Relaxed structures: Pt4GeSi3

One point defect at a time was put into Pt4GeSi3: Pt vacancy (site 1 of 4); Si-on-Pt antisite (site 4 of 4); H interstitial. The perfect cell has 32 atoms. Its lattice was held, and the atoms relaxed.

Pt4GeSi3 (Pm), relaxed in r2SCAN:
{"group": "Pm", "cell": {"a": 5.667, "b": 3.623, "c": 6.012, "beta": 90.16}, "sites": [["Ge", "1b", 0.8184, 0.5, 0.4138], ["Pt", "1a", 0.0005, 0, 0.1818], ["Pt", "1a", 0.487, 0, 0.3053], ["Pt", "1b", 0.0103, 0.5, 0.8059], ["Pt", "1b", 0.5041, 0.5, 0.7055], ["Si", "1a", 0.1807, 0, 0.5837], ["Si", "1a", 0.6804, 0, 0.9202], ["Si", "1b", 0.3186, 0.5, 0.0836]]}

A neutral Pt vacancy (site 1 of 4) in Pt4GeSi3 (Pm), 32-atom cell, relaxed in r2SCAN:
31
Lattice="-5.6589 0 6.0043 5.6753 0 6.0201 -5.6671 7.2456 -0.0079" pbc="T T T"
Pt -2.806 5.509 1.739
Pt -2.833 1.852 1.868
Si 1.131 0 2.529
Si -4.652 3.617 2.503
Ge -1.017 1.82 3.522
Ge -6.684 5.425 3.514
Ge -1.097 5.492 3.545
Pt -2.889 0 4.222
Pt -2.931 3.801 4.212
Pt 0.165 0 4.826
Pt -5.691 3.581 4.874
Pt -0.024 3.665 4.882
Si 1.891 1.606 5.53
Si -3.857 1.869 5.487
Si -3.776 5.64 5.522
Si -1.755 0 6.442
Si 3.727 0 6.353
Si -7.466 3.615 6.507
Si -1.799 3.63 6.515
Pt -5.59 5.449 7.146
Pt -5.606 1.817 7.17
Pt 0.077 1.796 7.154
Pt 0.061 5.428 7.178
Pt -2.798 1.736 7.751
Pt -2.825 5.394 7.88
Si 1.049 0 8.549
Si -4.644 3.629 8.515
Ge -1.089 1.754 9.558
Pt -2.923 3.445 10.224
Pt -0.038 0 10.909
Si -3.848 5.377 11.499

A neutral Pt vacancy (site 1 of 4) in Pt4GeSi3 (Pm), 32-atom cell, relaxed in PBEsol:
31
Lattice="-5.622 0 5.9711 5.6379 0 5.9863 -5.6299 7.2372 -0.0076" pbc="T T T"
Pt -2.815 5.483 1.747
Pt -2.836 1.842 1.869
Si 1.136 0 2.526
Si -4.627 3.616 2.473
Ge -1.007 1.818 3.514
Ge -6.637 5.419 3.506
Ge -1.085 5.492 3.529
Pt -2.847 0 4.19
Pt -2.89 3.779 4.176
Pt 0.163 0 4.816
Pt -5.632 3.579 4.852
Pt -0.002 3.658 4.86
Si -3.827 1.862 5.447
Si 1.885 1.612 5.484
Si -3.745 5.625 5.476
Si 3.726 0 6.341
Si -1.753 0 6.429
Si -7.416 3.602 6.479
Si -1.786 3.635 6.487
Pt -5.595 1.798 7.118
Pt 0.05 1.799 7.097
Pt -5.58 5.439 7.089
Pt 0.035 5.439 7.126
Pt -2.807 1.754 7.725
Pt -2.829 5.395 7.847
Si 1.041 0 8.484
Si -4.619 3.622 8.452
Ge -1.077 1.745 9.508
Pt -2.882 3.458 10.155
Pt -0.003 0 10.85
Si -3.819 5.375 11.426

A neutral Si-on-Pt antisite (site 4 of 4) in Pt4GeSi3 (Pm), 32-atom cell, relaxed in r2SCAN:
32
Lattice="-5.6589 0 6.0043 5.6753 0 6.0201 -5.6671 7.2456 -0.0079" pbc="T T T"
Pt -2.803 1.811 1.779
Pt -2.839 5.482 1.78
Si -4.676 3.642 2.513
Si -4.664 7.214 2.519
Ge -0.985 1.811 3.449
Ge -6.679 5.357 3.536
Ge -1.011 5.511 3.544
Pt -2.91 3.69 4.13
Pt -8.577 7.179 4.123
Pt 2.766 0.029 4.195
Pt 0.024 3.656 4.902
Pt -5.643 7.212 4.894
Pt -5.676 3.505 5.029
Si -3.682 1.811 5.376
Si 1.804 1.811 5.54
Si -3.878 5.425 5.518
Si -1.788 3.643 6.449
Si -7.455 7.225 6.442
Si -7.561 3.653 6.503
Si -1.894 7.215 6.511
Si -5.313 1.811 7.148
Pt 0.065 1.811 7.188
Pt -5.636 5.422 7.17
Pt 0.031 5.446 7.178
Pt -2.8 1.811 7.685
Pt -2.831 5.387 7.792
Si -4.655 3.654 8.531
Si -4.668 7.227 8.525
Ge -1.051 1.811 9.521
Pt -2.893 3.594 10.199
Pt -0.001 0.118 11.049
Si -3.869 5.443 11.53

A neutral Si-on-Pt antisite (site 4 of 4) in Pt4GeSi3 (Pm), 32-atom cell, relaxed in PBEsol:
32
Lattice="-5.622 0 5.9711 5.6379 0 5.9863 -5.6299 7.2372 -0.0076" pbc="T T T"
Pt -2.793 1.809 1.781
Pt -2.846 5.476 1.786
Si -4.637 3.641 2.479
Si -4.637 7.23 2.498
Ge -0.965 1.809 3.457
Ge -6.626 5.366 3.523
Ge -0.996 5.49 3.53
Pt -2.863 3.683 4.098
Pt -8.493 7.173 4.09
Pt 2.772 0.028 4.162
Pt 0.047 3.65 4.902
Pt -5.583 7.206 4.894
Pt -5.615 3.512 4.98
Si -3.662 1.809 5.345
Si 1.804 1.809 5.504
Si -3.847 5.416 5.477
Si -1.782 3.632 6.434
Si -7.412 7.224 6.426
Si -7.497 3.657 6.48
Si -1.867 7.199 6.487
Si -5.386 1.809 7.068
Pt 0.041 1.809 7.136
Pt -5.625 5.4 7.122
Pt 0.005 5.456 7.13
Pt -2.829 1.809 7.67
Pt -2.838 5.38 7.765
Si -4.629 3.626 8.477
Si -4.629 7.215 8.458
Ge -1.035 1.809 9.464
Pt -2.85 3.591 10.133
Pt 0.023 0.106 10.966
Si -3.839 5.44 11.456

A neutral H interstitial in Pt4GeSi3 (Pm), 32-atom cell, relaxed in r2SCAN:
33
Lattice="-5.6589 0 6.0043 5.6753 0 6.0201 -5.6671 7.2456 -0.0079" pbc="T T T"
Pt -2.784 1.943 1.815
Pt -2.83 5.557 1.818
Si -4.629 3.499 2.535
Si -4.75 7.022 2.554
Ge -0.988 1.723 3.541
Ge -6.678 5.338 3.546
Ge -1.008 5.364 3.54
Pt -2.878 0.052 4.206
Pt -2.871 3.678 4.192
Pt 2.763 0.017 4.278
Pt 0.061 3.477 4.921
Pt -5.617 3.508 4.965
Pt -5.658 7.1 4.95
Si -3.826 1.816 5.535
Si -9.49 5.453 5.541
Si 1.861 1.837 5.591
Si -3.84 5.412 5.574
Si -1.784 3.745 6.443
Si -1.808 0.066 6.53
Si 3.881 0.068 6.537
Si -7.455 3.686 6.517
Pt -5.554 1.602 7.208
Pt 0.1 1.612 7.215
Pt 0.07 5.209 7.178
Pt -5.591 5.253 7.217
Pt -2.722 2.05 7.768
Pt -2.781 5.571 7.821
Si -4.615 3.521 8.551
Si -4.626 7.123 8.559
H -3.488 1.055 9.028
Ge -0.944 1.761 9.563
Pt -2.844 3.696 10.235
Pt -5.635 7.118 10.95

A neutral H interstitial in Pt4GeSi3 (Pm), 32-atom cell, relaxed in PBEsol:
33
Lattice="-5.622 0 5.9711 5.6379 0 5.9863 -5.6299 7.2372 -0.0076" pbc="T T T"
Pt -2.788 1.877 1.822
Pt -2.836 5.506 1.822
Si -4.596 3.527 2.503
Si -4.714 7.043 2.515
Ge -0.979 1.736 3.535
Ge -6.628 5.346 3.534
Ge -0.995 5.366 3.532
Pt -2.84 0.015 4.17
Pt -2.834 3.64 4.153
Pt -2.863 7.218 4.223
Pt -5.566 3.534 4.943
Pt 0.085 3.504 4.895
Pt -5.6 7.123 4.926
Si -3.8 1.796 5.483
Si 1.855 1.813 5.546
Si -3.816 5.387 5.526
Si -1.769 3.697 6.417
Si -1.792 0.028 6.504
Si 3.86 0.027 6.517
Si -7.404 3.645 6.502
Pt 0.037 5.248 7.117
Pt -5.535 1.652 7.155
Pt 0.074 1.665 7.153
Pt -5.586 5.303 7.16
Pt -2.722 1.991 7.737
Pt -2.792 5.5 7.792
Si -4.581 3.552 8.483
Si -4.59 7.149 8.49
H -3.49 1.154 9.091
Ge -0.932 1.767 9.518
Pt -2.801 3.657 10.168
Pt -5.581 7.138 10.894
Si -3.788 5.426 11.481
